Relaxed structures: Mg2GeSiN4

In Mg2GeSiN4, one N atom in 16 (site 2 of 4) was replaced by C or O. All runs used one cell of 32 atoms, in which the atoms and the lattice relaxed.

C substituting for N (site 2 of 4) in Mg2GeSiN4 (Pc), 1 in 16, spin-polarized, relaxed in PBE (Quantum ESPRESSO):
32
Lattice="-5.1156 0.0185 -5.4598 5.1335 -0.0104 -5.4768 5.1431 -6.6291 -0.0035" pbc="T T T"
N 1.946 -2.29 -10.707
Mg 2.571 -2.432 -8.667
Si 2.636 -5.808 -8.602
N 4.385 -5.665 -8.56
N 1.956 -4.332 -7.935
Ge 5.189 -4.159 -7.847
Mg -0.024 -0.736 -7.68
N 2.112 -0.592 -7.587
N -0.418 -4.063 -5.971
N 4.696 -4.062 -6.048
Mg 2.574 -4.189 -5.918
Mg 7.707 -4.21 -5.94
N 4.366 -0.958 -5.856
Si -2.508 -0.782 -5.853
Si 2.616 -0.806 -5.875
N -0.756 -0.932 -5.772
N 1.931 -2.29 -5.22
Ge 0.053 -2.468 -5.095
Ge 5.176 -2.485 -5.137
Mg 0.024 -5.838 -4.983
Mg 5.149 -5.807 -4.978
N 7.27 -6.044 -4.855
N 2.146 -6.027 -4.843
N -0.422 -2.57 -3.276
C 4.718 -2.595 -3.28
Mg 2.475 -2.388 -3.17
Si 2.621 -5.821 -3.133
N 4.372 -5.7 -3.066
N 1.938 -4.327 -2.489
Ge 5.188 -4.193 -2.332
Mg -0.001 -0.796 -2.265
N 2.118 -0.575 -2.104

O substituting for N (site 2 of 4) in Mg2GeSiN4 (Pc), 1 in 16, relaxed in PBE (Quantum ESPRESSO):
32
Lattice="-5.1445 0.0174 -5.4669 5.1481 0.0139 -5.4704 5.1486 -6.606 0.0173" pbc="T T T"
N 1.934 -2.253 -10.689
Mg 2.595 -2.409 -8.661
Si 2.62 -5.786 -8.59
N 4.375 -5.656 -8.532
N 1.93 -4.293 -7.935
Ge 5.19 -4.135 -7.825
Mg -0.002 -0.763 -7.704
N 2.112 -0.58 -7.593
N 4.692 -4.017 -6.005
Mg 2.573 -4.161 -5.912
Mg 7.714 -4.173 -5.916
N -0.45 -4.039 -5.937
N 4.367 -0.906 -5.856
Si -2.518 -0.78 -5.866
Si 2.608 -0.781 -5.878
N -0.763 -0.93 -5.797
N 1.932 -2.268 -5.212
Ge 0.054 -2.445 -5.076
Ge 5.193 -2.417 -5.146
Mg 0.017 -5.812 -4.958
Mg 5.152 -5.777 -4.969
N 2.142 -6.001 -4.834
N 7.271 -6.005 -4.834
N -0.432 -2.561 -3.261
O 4.615 -2.505 -3.232
Mg 2.518 -2.418 -3.179
Si 2.611 -5.806 -3.119
N 4.368 -5.657 -3.06
N 1.924 -4.319 -2.472
Ge 5.192 -4.178 -2.284
Mg 0.011 -0.783 -2.277
N 2.131 -0.582 -2.111
